Relaxed structures: Cd5HgS4Te2

In Cd5HgS4Te2, one S atom in 16 (site 3 of 4) was replaced by Cl, As or Se. All runs used one cell of 48 atoms, in which the atoms and the lattice relaxed.

Cd5HgS4Te2 (P1), relaxed in r2SCAN (our DFT code):
48
Lattice="-11.2248 -2.1593 0.0258 2.5092 8.6443 -7.0633 2.5121 -8.6449 -7.063" pbc="T T T"
Hg -6.07 -2.158 -14.059
Cd 0.703 -0.001 -12.795
Cd -3.411 0.002 -11.943
S 1.38 -2.162 -11.528
S 1.38 2.161 -11.528
Cd -7.4 -4.321 -10.539
Cd -7.401 0.001 -10.539
Te -2.919 -2.16 -10.288
Te -2.919 2.163 -10.288
Cd -0.217 -2.162 -9.593
Cd -0.218 2.16 -9.593
S -7.028 -6.482 -9.108
S -7.029 -2.16 -9.108
S -7.03 2.162 -9.108
Cd -4.655 -6.483 -8.089
Cd -4.656 -2.16 -8.089
Cd -4.656 2.162 -8.089
Te 0.019 -4.323 -7.881
Te 0.018 -0.001 -7.881
Te 0.017 4.321 -7.881
Hg -8.58 -6.48 -6.996
Hg -8.581 -2.158 -6.996
Hg -8.581 2.164 -6.996
S -4.187 -8.644 -6.741
S -4.188 -4.321 -6.741
S -4.189 0.001 -6.741
S -4.19 4.323 -6.741
Cd -1.806 -4.323 -5.732
Cd -1.807 0 -5.732
Cd -1.808 4.322 -5.732
S -8.341 -8.642 -5.55
S -8.342 -4.32 -5.55
S -8.343 0.002 -5.55
S -8.343 4.325 -5.55
Cd -5.921 -4.32 -4.88
Cd -5.922 0.002 -4.88
Cd -5.923 4.324 -4.88
S -1.13 -2.161 -4.464
S -1.131 2.161 -4.465
Cd -9.911 -4.321 -3.476
Cd -9.911 0.002 -3.476
Te -5.429 -2.159 -3.225
Te -5.43 2.163 -3.225
Cd -2.728 -2.162 -2.53
Cd -2.729 2.16 -2.53
S -9.54 -2.16 -2.044
Cd -7.166 -2.16 -1.026
Te -2.493 -0.001 -0.818

Cl substituting for S (site 3 of 4) in Cd5HgS4Te2 (P1), 1 in 16, relaxed in r2SCAN (our DFT code):
48
Lattice="-11.274 -2.1677 0.0078 2.5019 8.7144 -7.0829 2.5168 -8.7046 -7.0656" pbc="T T T"
Cd 0.672 0.018 -12.82
Cd -3.481 0.009 -12.002
S 1.332 -2.159 -11.555
S 1.346 2.192 -11.555
Cd -7.492 -4.346 -10.594
Cd -7.463 0.014 -10.602
Te -2.931 -2.132 -10.307
Te -2.925 2.154 -10.311
Cd -0.222 -2.197 -9.583
Cd -0.212 2.232 -9.589
S -7.06 -6.503 -9.165
S -7.126 -2.164 -9.167
S -7.121 2.191 -9.161
Cd -4.784 -2.442 -8.268
Cd -4.772 2.437 -8.261
Cd -4.694 -6.555 -8.135
Te 0.044 -4.342 -7.871
Te 0.031 0.019 -7.927
Te 0.027 4.383 -7.88
Hg -8.555 -6.548 -7.023
Hg -8.597 -2.225 -6.984
Hg -8.592 2.215 -6.975
Hg -8.576 6.536 -7.045
S -4.221 -8.697 -6.76
Cl -4.241 0.018 -6.769
S -4.242 4.417 -6.76
S -4.226 -4.395 -6.744
Cd -1.813 -4.364 -5.757
Cd -1.835 4.382 -5.769
S -8.394 -8.706 -5.578
S -8.395 -4.373 -5.56
S -8.422 0.002 -5.604
Cd -1.552 0.016 -5.645
S -8.402 4.387 -5.572
Cd -5.98 -4.395 -4.885
Cd -5.989 4.402 -4.895
Cd -6.09 0.004 -4.757
S -1.159 -2.194 -4.452
S -1.157 2.227 -4.455
Cd -9.967 -4.345 -3.494
Cd -9.958 0.029 -3.497
Te -5.431 -2.203 -3.26
Te -5.433 2.217 -3.266
Cd -2.738 -2.151 -2.487
Cd -2.738 2.181 -2.492
S -9.579 -2.158 -2.102
Cd -7.214 -2.136 -1.067
Te -2.481 0.016 -0.795

Cl substituting for S (site 3 of 4) in Cd5HgS4Te2 (P1), 1 in 16, relaxed in PBEsol (our DFT code):
48
Lattice="-11.1723 -2.1445 0.0033 2.4765 8.6215 -7.0132 2.4917 -8.6133 -6.9977" pbc="T T T"
Cd 0.657 0.015 -12.699
Cd -3.46 0.009 -11.888
S 1.329 -2.138 -11.452
S 1.341 2.165 -11.452
Cd -7.421 -4.301 -10.491
Cd -7.395 0.013 -10.501
Te -2.904 -2.104 -10.203
Te -2.9 2.127 -10.207
Cd -0.217 -2.183 -9.505
Cd -0.21 2.202 -9.51
S -7.002 -6.436 -9.072
S -7.068 -2.142 -9.075
S -7.061 2.167 -9.071
Cd -4.742 -2.414 -8.182
Cd -4.73 2.404 -8.17
Cd -4.656 -6.485 -8.053
Te 0.024 0.012 -7.86
Te 0.035 -4.304 -7.8
Te 0.02 4.33 -7.808
Hg -8.488 -6.466 -6.962
Hg -8.509 6.472 -6.98
Hg -8.53 -2.186 -6.924
Hg -8.521 2.196 -6.921
S -4.186 -8.606 -6.693
S -4.193 -4.35 -6.671
Cl -4.2 0.02 -6.701
S -4.207 4.372 -6.687
Cd -1.804 -4.319 -5.704
Cd -1.824 4.333 -5.715
S -8.348 0.007 -5.557
Cd -1.553 0.014 -5.601
S -8.325 -8.609 -5.537
S -8.325 -4.319 -5.518
S -8.331 4.342 -5.527
Cd -5.934 -4.35 -4.833
Cd -5.941 4.359 -4.842
Cd -6.034 0.005 -4.711
S -1.14 -2.175 -4.416
S -1.138 2.202 -4.419
Cd -9.875 -4.297 -3.462
Cd -9.866 0.027 -3.464
Te -5.382 -2.182 -3.223
Te -5.384 2.198 -3.227
Cd -2.71 -2.134 -2.476
Cd -2.71 2.151 -2.482
S -9.496 -2.135 -2.076
Cd -7.15 -2.115 -1.054
Te -2.463 0.01 -0.792

Cl substituting for S (site 3 of 4) in Cd5HgS4Te2 (P1), 1 in 16, relaxed in HSE06 (VASP):
48
Lattice="-11.2984 -2.1729 0.0001 2.5056 8.719 -7.0956 2.5147 -8.7114 -7.083" pbc="T T T"
Cd 0.676 0.013 -12.858
Cd -3.494 0.008 -12.024
S 1.324 -2.167 -11.581
S 1.339 2.189 -11.578
Cd -7.514 -4.36 -10.63
Cd -7.481 0.009 -10.634
Te -2.944 -2.141 -10.339
Te -2.94 2.158 -10.34
Cd -0.237 -2.201 -9.61
Cd -0.229 2.227 -9.613
S -7.089 -6.514 -9.175
S -7.149 -2.176 -9.187
S -7.141 2.189 -9.177
Cd -4.799 -2.468 -8.307
Cd -4.784 2.438 -8.286
Cd -4.714 -6.567 -8.152
Te 0.031 0.015 -7.953
Te 0.038 -4.348 -7.899
Te 0.026 4.381 -7.907
Hg -8.615 6.538 -7.062
Hg -8.6 -6.547 -7.042
Hg -8.632 -2.217 -7.014
Hg -8.63 2.208 -7.004
S -4.234 -8.708 -6.775
S -4.237 -4.402 -6.761
Cl -4.255 0.025 -6.778
S -4.248 4.414 -6.775
Cd -1.811 -4.37 -5.78
Cd -1.829 4.379 -5.792
Cd -1.527 0.015 -5.657
S -8.412 -8.712 -5.607
S -8.411 -4.369 -5.591
S -8.437 0.001 -5.623
S -8.416 4.381 -5.6
Cd -5.993 -4.391 -4.899
Cd -5.999 4.396 -4.908
Cd -6.102 0.004 -4.767
S -1.164 -2.198 -4.458
S -1.161 2.225 -4.458
Cd -9.985 -4.351 -3.51
Cd -9.977 0.025 -3.503
Te -5.451 -2.204 -3.266
Te -5.454 2.216 -3.268
Cd -2.756 -2.155 -2.497
Cd -2.757 2.181 -2.501
S -9.606 -2.165 -2.096
Cd -7.231 -2.141 -1.069
Te -2.485 0.014 -0.808

As substituting for S (site 3 of 4) in Cd5HgS4Te2 (P1), 1 in 16, relaxed in r2SCAN (our DFT code):
48
Lattice="-11.2726 -2.1449 0.0237 2.5187 8.586 -7.0839 2.5237 -8.5996 -7.0988" pbc="T T T"
Hg -6.087 -2.166 -14.108
Cd 0.711 -0.01 -12.849
Cd -3.423 -0.007 -11.971
S 1.381 -2.166 -11.581
S 1.389 2.134 -11.566
Cd -7.441 -4.326 -10.61
Cd -7.428 -0.011 -10.582
Te -2.923 -2.199 -10.346
Te -2.939 2.172 -10.32
Cd -0.223 -2.141 -9.647
Cd -0.23 2.123 -9.645
S -7.043 -2.186 -9.192
S -7.074 2.149 -9.157
S -7.061 -6.442 -9.121
Cd -4.692 -6.455 -8.102
Cd -4.668 -2.156 -8.115
Cd -4.699 2.133 -8.095
Te 0.022 -4.301 -7.914
Te 0.05 -0.009 -7.898
Te 0 4.292 -7.921
Hg -8.573 -2.143 -7.098
Hg -8.625 2.109 -7.06
Hg -8.624 -6.429 -7.01
S -4.186 -4.329 -6.76
As -4.181 -0.018 -6.751
S -4.207 4.318 -6.772
S -4.203 -8.595 -6.746
Cd -1.804 -4.292 -5.753
Cd -1.829 4.282 -5.758
Cd -1.811 0.006 -5.727
S -8.363 -8.595 -5.572
S -8.353 -4.278 -5.571
S -8.453 -0.013 -5.552
S -8.377 4.265 -5.581
Cd -6.017 0.015 -4.979
Cd -5.926 -4.255 -4.927
Cd -5.948 4.252 -4.935
S -1.091 -2.163 -4.464
S -1.121 2.172 -4.445
Cd -9.936 -4.289 -3.493
Cd -9.978 0.016 -3.451
Te -5.453 -2.116 -3.218
Te -5.478 2.126 -3.204
Cd -2.731 -2.136 -2.574
Cd -2.765 2.149 -2.558
S -9.576 -2.142 -2.035
Cd -7.204 -2.126 -1.021
Te -2.492 0.002 -0.816

As substituting for S (site 3 of 4) in Cd5HgS4Te2 (P1), 1 in 16, relaxed in PBEsol (our DFT code):
48
Lattice="-11.1645 -2.1225 0.0222 2.4941 8.4942 -7.0239 2.4981 -8.5062 -7.0374" pbc="T T T"
Hg -6.028 -2.139 -13.99
Cd 0.702 -0.01 -12.744
Cd -3.394 -0.006 -11.86
S 1.375 -2.144 -11.489
S 1.384 2.112 -11.476
Cd -7.367 -4.277 -10.517
Cd -7.354 -0.011 -10.491
Te -2.896 -2.178 -10.25
Te -2.908 2.153 -10.226
Cd -0.218 -2.118 -9.577
Cd -0.222 2.098 -9.575
S -6.98 -2.161 -9.109
S -7.009 2.125 -9.074
S -6.993 -6.371 -9.04
Cd -4.646 -6.384 -8.025
Cd -4.629 -2.137 -8.049
Cd -4.655 2.114 -8.03
Te 0.016 -4.254 -7.851
Te -0.008 4.245 -7.861
Te 0.037 -0.01 -7.834
Hg -8.538 -6.361 -6.954
Hg -8.497 -2.124 -7.034
Hg -8.545 2.093 -7
S -4.166 -8.502 -6.68
S -4.148 -4.277 -6.698
As -4.147 -0.018 -6.691
S -4.168 4.267 -6.71
Cd -1.789 -4.245 -5.709
Cd -1.794 0.007 -5.675
Cd -1.813 4.235 -5.714
S -8.286 -8.501 -5.527
S -8.276 -4.233 -5.526
S -8.383 -0.012 -5.515
S -8.3 4.221 -5.537
Cd -5.871 -4.204 -4.879
Cd -5.971 0.016 -4.934
Cd -5.893 4.202 -4.889
S -1.073 -2.139 -4.433
S -1.103 2.149 -4.413
Cd -9.837 -4.245 -3.461
Cd -9.876 0.016 -3.421
Te -5.402 -2.085 -3.183
Te -5.426 2.098 -3.169
Cd -2.703 -2.113 -2.565
Cd -2.736 2.125 -2.546
S -9.483 -2.12 -2.015
Cd -7.134 -2.105 -1.006
Te -2.472 0 -0.814

As substituting for S (site 3 of 4) in Cd5HgS4Te2 (P1), 1 in 16, relaxed in HSE06 (VASP):
48
Lattice="-11.2922 -2.1434 0.0141 2.5142 8.595 -7.0888 2.5249 -8.6087 -7.1018" pbc="T T T"
Hg -6.112 -2.161 -14.127
Cd 0.707 -0.012 -12.871
Cd -3.436 -0.003 -11.976
S 1.366 -2.168 -11.589
S 1.372 2.136 -11.577
Cd -7.469 -4.319 -10.623
Cd -7.457 -0.007 -10.599
Te -2.937 -2.194 -10.347
Te -2.951 2.174 -10.32
Cd -0.236 -2.145 -9.649
Cd -0.24 2.127 -9.646
S -7.076 -2.18 -9.194
S -7.105 2.157 -9.165
S -7.083 -6.446 -9.135
Cd -4.706 -6.462 -8.119
Cd -4.692 -2.159 -8.127
Cd -4.725 2.139 -8.107
Te 0.027 -4.305 -7.923
Te 0.055 -0.008 -7.911
Te 0 4.299 -7.931
Hg -8.601 -2.146 -7.092
Hg -8.654 2.126 -7.065
Hg -8.642 -6.438 -7.027
S -4.215 -8.603 -6.756
S -4.201 -4.334 -6.77
As -4.193 -0.017 -6.761
S -4.224 4.325 -6.78
Cd -1.804 -4.299 -5.773
Cd -1.809 0.004 -5.753
Cd -1.831 4.287 -5.776
S -8.375 -8.6 -5.589
S -8.366 -4.285 -5.588
S -8.46 -0.004 -5.575
S -8.394 4.282 -5.597
Cd -6.025 0.019 -4.975
Cd -5.937 -4.264 -4.927
Cd -5.962 4.265 -4.935
S -1.106 -2.166 -4.472
S -1.134 2.173 -4.455
Cd -9.965 -4.292 -3.508
Cd -10.002 0.019 -3.475
Te -5.461 -2.119 -3.225
Te -5.483 2.135 -3.21
Cd -2.739 -2.137 -2.572
Cd -2.769 2.151 -2.556
S -9.599 -2.14 -2.044
Cd -7.22 -2.128 -1.032
Te -2.489 0.002 -0.822

Se substituting for S (site 3 of 4) in Cd5HgS4Te2 (P1), 1 in 16, relaxed in r2SCAN (our DFT code):
48
Lattice="-11.2442 -2.1631 0.0235 2.5119 8.6609 -7.0756 2.5153 -8.6616 -7.0753" pbc="T T T"
Hg -6.085 -2.165 -14.086
Cd 0.703 -0.001 -12.815
Cd -3.427 0.002 -11.964
S 1.374 -2.17 -11.552
S 1.379 2.164 -11.548
Cd -7.424 -4.342 -10.574
Cd -7.415 0 -10.568
Te -2.915 -2.174 -10.334
Te -2.919 2.176 -10.331
Cd -0.22 -2.171 -9.61
Cd -0.222 2.167 -9.611
S -7.051 -2.177 -9.151
S -7.042 -6.489 -9.117
S -7.059 2.172 -9.139
Cd -4.673 -2.236 -8.157
Cd -4.679 2.234 -8.155
Cd -4.67 -6.502 -8.089
Te 0.02 -4.331 -7.894
Te 0.034 -0.001 -7.907
Te 0.015 4.329 -7.899
Hg -8.598 -6.483 -7.004
Hg -8.584 -2.162 -7.026
Hg -8.6 2.162 -7.012
Se -4.191 -0.001 -6.756
S -4.197 4.346 -6.754
S -4.195 -8.659 -6.745
S -4.189 -4.344 -6.75
Cd -1.802 -4.332 -5.742
Cd -1.726 0.003 -5.706
Cd -1.811 4.329 -5.749
S -8.358 -8.658 -5.567
S -8.352 -4.319 -5.562
S -8.387 -0.001 -5.558
S -8.36 4.327 -5.569
Cd -5.928 -4.314 -4.897
Cd -5.937 4.318 -4.901
Cd -5.99 0.001 -4.827
S -1.12 -2.178 -4.455
S -1.127 2.183 -4.451
Cd -9.922 -4.323 -3.483
Cd -9.932 0.01 -3.466
Te -5.444 -2.173 -3.21
Te -5.449 2.179 -3.212
Cd -2.735 -2.162 -2.531
Cd -2.743 2.162 -2.528
S -9.555 -2.16 -2.045
Cd -7.184 -2.154 -1.016
Te -2.497 -0.001 -0.817

Se substituting for S (site 3 of 4) in Cd5HgS4Te2 (P1), 1 in 16, relaxed in PBEsol (our DFT code):
48
Lattice="-11.1501 -2.1326 0.0168 2.4857 8.5439 -7.0279 2.4912 -8.545 -7.0274" pbc="T T T"
Hg -6.027 -2.135 -13.998
Cd 0.683 -0.001 -12.738
Cd -3.411 0.002 -11.887
S 1.361 -2.14 -11.484
S 1.366 2.135 -11.48
Cd -7.366 -4.282 -10.509
Cd -7.358 0.001 -10.504
Te -2.894 -2.145 -10.252
Te -2.899 2.148 -10.249
Cd -0.217 -2.142 -9.561
Cd -0.22 2.139 -9.563
S -6.99 -6.4 -9.061
S -7.001 -2.146 -9.093
S -7.01 2.143 -9.082
Cd -4.651 -2.207 -8.102
Cd -4.657 2.205 -8.1
Cd -4.645 -6.414 -8.035
Te 0.031 -0.001 -7.856
Te 0.019 -4.272 -7.841
Te 0.012 4.271 -7.845
Hg -8.514 -6.396 -6.963
Hg -8.504 -2.133 -6.982
Hg -8.519 2.135 -6.971
S -4.169 -8.542 -6.696
S -4.163 -4.285 -6.701
Se -4.165 0 -6.706
S -4.173 4.289 -6.705
Cd -1.797 -4.273 -5.714
Cd -1.718 0.003 -5.675
Cd -1.807 4.271 -5.719
S -8.291 -8.54 -5.536
S -8.287 -4.26 -5.532
S -8.323 0 -5.529
S -8.296 4.27 -5.538
Cd -5.887 -4.254 -4.868
Cd -5.897 4.26 -4.872
Cd -5.951 0.002 -4.797
S -1.107 -2.15 -4.435
S -1.115 2.156 -4.43
Cd -9.838 -4.264 -3.467
Cd -9.849 0.011 -3.45
Te -5.395 -2.143 -3.176
Te -5.402 2.151 -3.178
Cd -2.705 -2.133 -2.529
Cd -2.715 2.133 -2.526
S -9.479 -2.13 -2.037
Cd -7.135 -2.123 -1.009
Te -2.474 -0.001 -0.811

Se substituting for S (site 3 of 4) in Cd5HgS4Te2 (P1), 1 in 16, relaxed in HSE06 (VASP):
48
Lattice="-11.2626 -2.1642 0.0164 2.5118 8.6634 -7.0839 2.5145 -8.6645 -7.0843" pbc="T T T"
Hg -6.106 -2.167 -14.107
Cd 0.702 -0.003 -12.847
Cd -3.434 0.003 -11.974
S 1.36 -2.171 -11.567
S 1.365 2.163 -11.563
Cd -7.449 -4.341 -10.596
Cd -7.44 0.001 -10.591
Te -2.927 -2.175 -10.347
Te -2.93 2.177 -10.343
Cd -0.233 -2.172 -9.618
Cd -0.234 2.167 -9.619
S -7.074 -2.177 -9.16
S -7.065 -6.491 -9.131
S -7.082 2.173 -9.15
Cd -4.688 -2.237 -8.174
Cd -4.694 2.231 -8.171
Cd -4.684 -6.505 -8.11
Te 0.025 -4.332 -7.908
Te 0.038 -0.001 -7.921
Te 0.019 4.33 -7.912
Hg -8.618 -6.488 -7.017
Hg -8.607 -2.165 -7.034
Hg -8.622 2.163 -7.023
S -4.208 -8.662 -6.758
S -4.201 -4.347 -6.763
Se -4.202 -0.002 -6.769
S -4.208 4.347 -6.766
Cd -1.803 -4.335 -5.765
Cd -1.811 4.329 -5.77
Cd -1.728 0.002 -5.728
S -8.368 -8.661 -5.585
S -8.362 -4.323 -5.581
S -8.395 0 -5.577
S -8.37 4.329 -5.586
Cd -5.935 -4.315 -4.9
Cd -5.944 4.32 -4.904
Cd -5.995 0.001 -4.831
S -1.134 -2.179 -4.463
S -1.14 2.182 -4.458
Cd -9.947 -4.325 -3.498
Cd -9.956 0.01 -3.483
Te -5.453 -2.173 -3.216
Te -5.458 2.179 -3.218
Cd -2.746 -2.163 -2.53
Cd -2.753 2.163 -2.527
S -9.578 -2.16 -2.049
Cd -7.198 -2.155 -1.027
Te -2.492 -0.001 -0.822

Se substituting for S (site 3 of 4) in Cd5HgS4Te2 (P1), 1 in 16, relaxed in LC-ωPBE (VASP):
48
Lattice="-11.0115 -2.0847 -0.0424 2.4 8.444 -6.9639 2.4471 -8.4787 -6.9897" pbc="T T T"
Hg -6.019 -2.129 -13.961
Cd 0.622 -0.017 -12.664
Cd -3.428 -0.013 -11.838
S 1.283 -2.137 -11.405
S 1.276 2.097 -11.395
Cd -7.332 -4.235 -10.498
Cd -7.334 0.007 -10.486
Te -2.912 -2.139 -10.231
Te -2.927 2.111 -10.221
Cd -0.274 -2.13 -9.486
Cd -0.288 2.109 -9.481
S -6.957 -2.12 -9.074
S -6.975 2.127 -9.056
S -6.937 -6.333 -9.05
Cd -4.614 -2.181 -8.087
Cd -4.63 2.184 -8.077
Cd -4.601 -6.349 -8.027
Te -0.001 -4.242 -7.801
Te 0.005 -0.011 -7.808
Te -0.027 4.219 -7.791
Hg -8.43 -6.332 -6.986
Hg -8.424 -2.106 -6.997
Hg -8.452 2.116 -6.983
S -4.124 -8.458 -6.7
S -4.129 -4.242 -6.7
Se -4.141 0 -6.699
S -4.159 4.247 -6.689
Cd -1.784 -4.231 -5.696
Cd -1.718 0.002 -5.657
Cd -1.814 4.228 -5.688
S -8.203 -8.45 -5.574
S -8.208 -4.212 -5.564
S -8.251 0.009 -5.553
S -8.238 4.235 -5.556
Cd -5.829 -4.211 -4.877
Cd -5.86 4.22 -4.866
Cd -5.897 0.003 -4.802
S -1.122 -2.128 -4.408
S -1.139 2.132 -4.398
Cd -9.738 -4.199 -3.507
Cd -9.76 0.033 -3.484
Te -5.35 -2.121 -3.206
Te -5.366 2.13 -3.202
Cd -2.699 -2.105 -2.507
Cd -2.717 2.12 -2.498
S -9.372 -2.087 -2.069
Cd -7.036 -2.084 -1.045
Te -2.439 0.006 -0.816
